Relaxed structures: MgCN2

Films of MgCN2 with (11-20) faces were cut to different thicknesses. Each has the bulk's composition, and bare surfaces. Indices refer to the conventional cell of the ordered crystal (P63/mmc). The in-plane lattice was held at the bulk's, and all atoms relaxed.

MgCN2 (P63/mmc), relaxed in HSE06:
{"group": "P6_3/mmc", "cell": {"a": 3.274, "c": 9.399}, "sites": [["C", "2c", "1/3", "2/3", 0.25], ["Mg", "2a", 0, 0, 0], ["N", "4f", "1/3", "2/3", 0.1203]]}

MgCN2 (P63/mmc), relaxed in r2SCAN+rVV10:
{"group": "P6_3/mmc", "cell": {"a": 3.247, "c": 9.418}, "sites": [["C", "2c", "1/3", "2/3", 0.25], ["Mg", "2a", 0, 0, 0], ["N", "4f", "1/3", "2/3", 0.1201]]}

The (11-20) surface of MgCN2 (P63/mmc), 4.9 Å film, relaxed in HSE06:
24
Lattice="9.399 0 0 0 5.6702 0 0 0 16.2595" pbc="T T F"
N 5.827 1.174 6.474
C 7.049 1.182 6.459
N 8.272 1.174 6.474
N 1.127 4.496 6.474
C 2.35 4.488 6.459
N 3.572 4.496 6.474
Mg 0 2.835 6.678
Mg 4.7 2.835 6.678
Mg 0 0 8.13
Mg 4.7 0 8.13
N 1.138 1.793 8.13
C 2.35 1.798 8.13
N 3.562 1.793 8.13
N 5.837 3.877 8.13
C 7.049 3.873 8.13
N 8.261 3.877 8.13
Mg 0 2.835 9.582
Mg 4.7 2.835 9.582
N 5.827 1.174 9.786
C 7.049 1.182 9.8
N 8.272 1.174 9.786
N 1.127 4.496 9.786
C 2.35 4.488 9.8
N 3.572 4.496 9.786

The (11-20) surface of MgCN2 (P63/mmc), 4.9 Å film, relaxed in PBEsol:
24
Lattice="9.4354 0 0 0 5.6457 0 0 0 16.2595" pbc="T T F"
N 5.843 1.155 6.485
C 7.077 1.167 6.474
N 8.31 1.155 6.485
N 1.126 4.491 6.485
C 2.359 4.479 6.474
N 3.592 4.491 6.485
Mg 0 2.823 6.677
Mg 4.718 2.823 6.677
Mg 0 0 8.13
Mg 4.718 0 8.13
N 1.137 1.792 8.13
C 2.359 1.798 8.13
N 3.58 1.792 8.13
C 7.077 3.848 8.13
N 5.855 3.854 8.13
N 8.298 3.854 8.13
Mg 0 2.823 9.583
Mg 4.718 2.823 9.583
N 5.843 1.155 9.775
C 7.077 1.167 9.785
N 8.31 1.155 9.775
N 1.126 4.491 9.775
C 2.359 4.479 9.785
N 3.592 4.491 9.775

The (11-20) surface of MgCN2 (P63/mmc), 4.9 Å film, relaxed in r2SCAN:
24
Lattice="9.4213 0 0 0 5.6508 0 0 0 16.2595" pbc="T T F"
N 5.839 1.159 6.484
C 7.066 1.169 6.471
N 8.293 1.159 6.484
N 1.128 4.492 6.484
C 2.355 4.482 6.471
N 3.582 4.492 6.484
Mg 0 2.825 6.678
Mg 4.711 2.825 6.678
Mg 0 0 8.13
Mg 4.711 0 8.13
N 1.14 1.792 8.13
C 2.355 1.797 8.13
N 3.571 1.792 8.13
N 5.851 3.859 8.13
C 7.066 3.854 8.13
N 8.281 3.859 8.13
Mg 0 2.825 9.582
Mg 4.711 2.825 9.582
N 5.839 1.159 9.775
C 7.066 1.169 9.788
N 8.293 1.159 9.775
N 1.128 4.492 9.775
C 2.355 4.482 9.788
N 3.582 4.492 9.775

The (11-20) surface of MgCN2 (P63/mmc), 4.9 Å film, relaxed in r2SCAN+rVV10:
24
Lattice="9.4177 0 0 0 5.6243 0 0 0 16.2595" pbc="T T F"
N 5.836 1.146 6.489
N 8.29 1.146 6.489
C 7.063 1.156 6.476
N 1.127 4.479 6.489
C 2.354 4.468 6.476
N 3.581 4.479 6.489
Mg 0 2.812 6.677
Mg 4.709 2.812 6.677
Mg 0 0 8.13
Mg 4.709 0 8.13
N 1.139 1.787 8.13
C 2.354 1.791 8.13
N 3.57 1.787 8.13
N 5.848 3.838 8.13
C 7.063 3.834 8.13
N 8.279 3.838 8.13
Mg 0 2.812 9.582
Mg 4.709 2.812 9.582
N 5.836 1.146 9.771
N 8.29 1.146 9.771
C 7.063 1.156 9.783
N 1.127 4.479 9.771
C 2.354 4.468 9.783
N 3.581 4.479 9.771

The (11-20) surface of MgCN2 (P63/mmc), 6.5 Å film, relaxed in HSE06:
32
Lattice="9.399 0 0 0 5.6702 0 0 0 17.8893" pbc="T T F"
N 5.828 1.187 6.431
C 7.049 1.192 6.418
N 8.271 1.187 6.431
N 1.129 4.483 6.431
C 2.35 4.478 6.418
N 3.571 4.483 6.431
Mg 0 2.835 6.813
Mg 4.7 2.835 6.813
Mg 0 0 7.857
Mg 4.7 0 7.857
N 1.135 1.78 8.174
C 2.35 1.782 8.167
N 3.565 1.78 8.174
N 5.834 3.89 8.174
C 7.049 3.888 8.167
N 8.265 3.89 8.174
N 5.834 1.055 9.715
C 7.049 1.053 9.722
N 8.265 1.055 9.715
N 1.135 4.615 9.715
C 2.35 4.618 9.722
N 3.565 4.615 9.715
Mg 0 2.835 10.033
Mg 4.7 2.835 10.033
Mg 0 0 11.076
Mg 4.7 0 11.076
N 1.129 1.648 11.459
C 2.35 1.643 11.472
N 3.571 1.648 11.459
N 5.828 4.022 11.459
C 7.049 4.028 11.472
N 8.271 4.022 11.459

The (11-20) surface of MgCN2 (P63/mmc), 6.5 Å film, relaxed in PBEsol:
32
Lattice="9.4354 0 0 0 5.6457 0 0 0 17.8893" pbc="T T F"
N 5.845 1.169 6.447
C 7.077 1.178 6.44
N 8.308 1.169 6.447
N 1.127 4.476 6.447
C 2.359 4.468 6.44
N 3.59 4.476 6.447
Mg 0 2.823 6.812
Mg 4.718 2.823 6.812
Mg 0 0 7.891
Mg 4.718 0 7.891
N 1.133 1.79 8.194
C 2.359 1.793 8.187
N 3.584 1.79 8.194
N 5.851 3.856 8.194
C 7.077 3.852 8.187
N 8.302 3.856 8.194
N 5.851 1.033 9.695
C 7.077 1.03 9.702
N 8.302 1.033 9.695
N 1.133 4.613 9.695
C 2.359 4.616 9.702
N 3.584 4.613 9.695
Mg 0 2.823 9.998
Mg 4.718 2.823 9.998
Mg 0 0 11.078
Mg 4.718 0 11.078
C 2.359 1.645 11.45
N 1.127 1.653 11.442
N 3.59 1.653 11.442
N 5.845 3.992 11.442
C 7.077 4.001 11.45
N 8.308 3.992 11.442

The (11-20) surface of MgCN2 (P63/mmc), 6.5 Å film, relaxed in r2SCAN:
32
Lattice="9.4213 0 0 0 5.6508 0 0 0 17.8893" pbc="T T F"
N 5.841 1.172 6.448
C 7.066 1.179 6.437
N 8.291 1.172 6.448
N 1.13 4.479 6.448
C 2.355 4.472 6.437
N 3.581 4.479 6.448
Mg 0 2.825 6.809
Mg 4.711 2.825 6.809
Mg 0 0 7.887
Mg 4.711 0 7.887
N 1.136 1.789 8.186
C 2.355 1.792 8.179
N 3.575 1.789 8.186
N 5.847 3.862 8.186
C 7.066 3.859 8.179
N 8.285 3.862 8.186
N 5.847 1.036 9.703
C 7.066 1.034 9.711
N 8.285 1.036 9.703
N 1.136 4.614 9.703
C 2.355 4.617 9.711
N 3.575 4.614 9.703
Mg 0 2.825 10.002
Mg 4.711 2.825 10.002
Mg 0 0 11.08
Mg 4.711 0 11.08
N 1.13 1.654 11.442
N 3.581 1.654 11.442
N 5.841 3.997 11.442
N 8.291 3.997 11.442
C 2.355 1.647 11.452
C 7.066 4.004 11.452

The (11-20) surface of MgCN2 (P63/mmc), 6.5 Å film, relaxed in r2SCAN+rVV10:
32
Lattice="9.4177 0 0 0 5.6243 0 0 0 17.8893" pbc="T T F"
C 7.063 1.166 6.446
C 2.354 4.458 6.446
N 5.838 1.159 6.455
N 8.289 1.159 6.455
N 1.129 4.466 6.455
N 3.58 4.466 6.455
Mg 0 2.812 6.807
Mg 4.709 2.812 6.807
Mg 0 0 7.9
Mg 4.709 0 7.9
N 1.135 1.787 8.191
C 2.354 1.789 8.184
N 3.574 1.787 8.191
N 5.844 3.838 8.191
C 7.063 3.835 8.184
N 8.283 3.838 8.191
N 5.844 1.026 9.698
C 7.063 1.023 9.705
N 8.283 1.026 9.698
N 1.135 4.599 9.698
C 2.354 4.601 9.705
N 3.574 4.599 9.698
Mg 0 2.812 9.989
Mg 4.709 2.812 9.989
Mg 0 0 11.082
Mg 4.709 0 11.082
C 2.354 1.646 11.444
N 1.129 1.653 11.434
N 3.58 1.653 11.434
N 5.838 3.971 11.434
C 7.063 3.978 11.444
N 8.289 3.971 11.434

The (11-20) surface of MgCN2 (P63/mmc), 8.1 Å film, relaxed in HSE06:
40
Lattice="9.399 0 0 0 5.6702 0 0 0 19.5191" pbc="T T F"
C 7.049 1.173 6.443
C 2.35 4.498 6.443
N 5.827 1.166 6.457
N 8.272 1.166 6.457
N 1.127 4.504 6.457
N 3.572 4.504 6.457
Mg 0 2.835 6.723
Mg 4.7 2.835 6.723
Mg 0 0 8.004
Mg 4.7 0 8.004
N 1.136 1.83 8.145
C 2.35 1.833 8.141
N 3.564 1.83 8.145
N 5.835 3.841 8.145
C 7.049 3.837 8.141
N 8.264 3.841 8.145
N 5.827 0.975 9.76
C 7.049 0.979 9.76
N 8.271 0.975 9.76
Mg 0 2.835 9.76
Mg 4.7 2.835 9.76
N 1.128 4.695 9.76
C 2.35 4.692 9.76
N 3.572 4.695 9.76
N 1.136 1.83 11.374
C 2.35 1.833 11.378
N 3.564 1.83 11.374
N 5.835 3.841 11.374
C 7.049 3.837 11.378
N 8.264 3.841 11.374
Mg 0 0 11.515
Mg 4.7 0 11.515
Mg 0 2.835 12.796
Mg 4.7 2.835 12.796
N 5.827 1.166 13.062
C 7.049 1.173 13.076
N 8.272 1.166 13.062
N 1.127 4.504 13.062
C 2.35 4.498 13.076
N 3.572 4.504 13.062

The (11-20) surface of MgCN2 (P63/mmc), 8.1 Å film, relaxed in PBEsol:
40
Lattice="9.4354 0 0 0 5.6457 0 0 0 19.5191" pbc="T T F"
N 5.844 1.15 6.474
C 7.077 1.16 6.465
N 8.309 1.15 6.474
N 1.126 4.496 6.474
C 2.359 4.486 6.465
N 3.591 4.496 6.474
Mg 0 2.823 6.728
Mg 4.718 2.823 6.728
Mg 0 0 8.019
Mg 4.718 0 8.019
N 1.135 1.826 8.157
C 2.359 1.831 8.154
N 3.583 1.826 8.157
N 5.852 3.82 8.157
C 7.077 3.815 8.154
N 8.301 3.82 8.157
N 5.844 0.964 9.76
C 7.077 0.968 9.76
N 8.309 0.964 9.76
Mg 0 2.823 9.76
Mg 4.718 2.823 9.76
N 1.127 4.682 9.76
C 2.359 4.678 9.76
N 3.591 4.682 9.76
N 1.135 1.826 11.362
C 2.359 1.831 11.365
N 3.583 1.826 11.362
N 5.852 3.82 11.362
C 7.077 3.815 11.365
N 8.301 3.82 11.362
Mg 0 0 11.5
Mg 4.718 0 11.5
Mg 0 2.823 12.791
Mg 4.718 2.823 12.791
N 5.844 1.15 13.045
N 8.309 1.15 13.045
N 1.126 4.496 13.045
N 3.591 4.496 13.045
C 7.077 1.16 13.054
C 2.359 4.486 13.054

The (11-20) surface of MgCN2 (P63/mmc), 8.1 Å film, relaxed in r2SCAN:
40
Lattice="9.4213 0 0 0 5.6508 0 0 0 19.5191" pbc="T T F"
N 5.839 1.153 6.473
C 7.066 1.161 6.461
N 8.292 1.153 6.473
N 1.129 4.498 6.473
C 2.355 4.49 6.461
N 3.582 4.498 6.473
Mg 0 2.825 6.727
Mg 4.711 2.825 6.727
Mg 0 0 8.016
Mg 4.711 0 8.016
C 2.355 1.831 8.149
C 7.066 3.82 8.149
N 1.137 1.827 8.153
N 3.573 1.827 8.153
N 5.848 3.824 8.153
N 8.284 3.824 8.153
N 5.84 0.967 9.76
C 7.066 0.971 9.76
N 8.292 0.967 9.76
Mg 0 2.825 9.76
Mg 4.711 2.825 9.76
N 1.129 4.684 9.76
C 2.355 4.68 9.76
N 3.581 4.684 9.76
N 1.137 1.827 11.366
C 2.355 1.831 11.37
N 3.573 1.827 11.366
N 5.848 3.824 11.366
C 7.066 3.82 11.37
N 8.284 3.824 11.366
Mg 0 0 11.503
Mg 4.711 0 11.503
Mg 0 2.825 12.792
Mg 4.711 2.825 12.792
N 5.839 1.153 13.046
N 8.292 1.153 13.046
N 1.129 4.498 13.046
N 3.582 4.498 13.046
C 7.066 1.161 13.058
C 2.355 4.49 13.058

The (11-20) surface of MgCN2 (P63/mmc), 8.1 Å film, relaxed in r2SCAN+rVV10:
40
Lattice="9.4177 0 0 0 5.6243 0 0 0 19.5191" pbc="T T F"
N 5.837 1.141 6.483
C 7.063 1.149 6.472
N 8.29 1.141 6.483
N 1.128 4.484 6.483
C 2.354 4.476 6.472
N 3.581 4.484 6.483
Mg 0 2.812 6.731
Mg 4.709 2.812 6.731
Mg 0 0 8.025
Mg 4.709 0 8.025
N 1.136 1.821 8.159
C 2.354 1.824 8.156
N 3.573 1.821 8.159
N 5.845 3.804 8.159
C 7.063 3.8 8.156
N 8.281 3.804 8.159
N 5.837 0.96 9.76
C 7.063 0.964 9.76
N 8.289 0.96 9.76
Mg 0 2.812 9.76
Mg 4.709 2.812 9.76
N 1.128 4.665 9.76
C 2.354 4.661 9.76
N 3.581 4.665 9.76
N 1.136 1.821 11.36
C 2.354 1.824 11.363
N 3.573 1.821 11.36
N 5.845 3.804 11.36
C 7.063 3.8 11.363
N 8.281 3.804 11.36
Mg 0 0 11.495
Mg 4.709 0 11.495
Mg 0 2.812 12.788
Mg 4.709 2.812 12.788
N 5.837 1.141 13.036
C 7.063 1.149 13.047
N 8.29 1.141 13.036
N 1.128 4.484 13.036
C 2.354 4.476 13.047
N 3.581 4.484 13.036
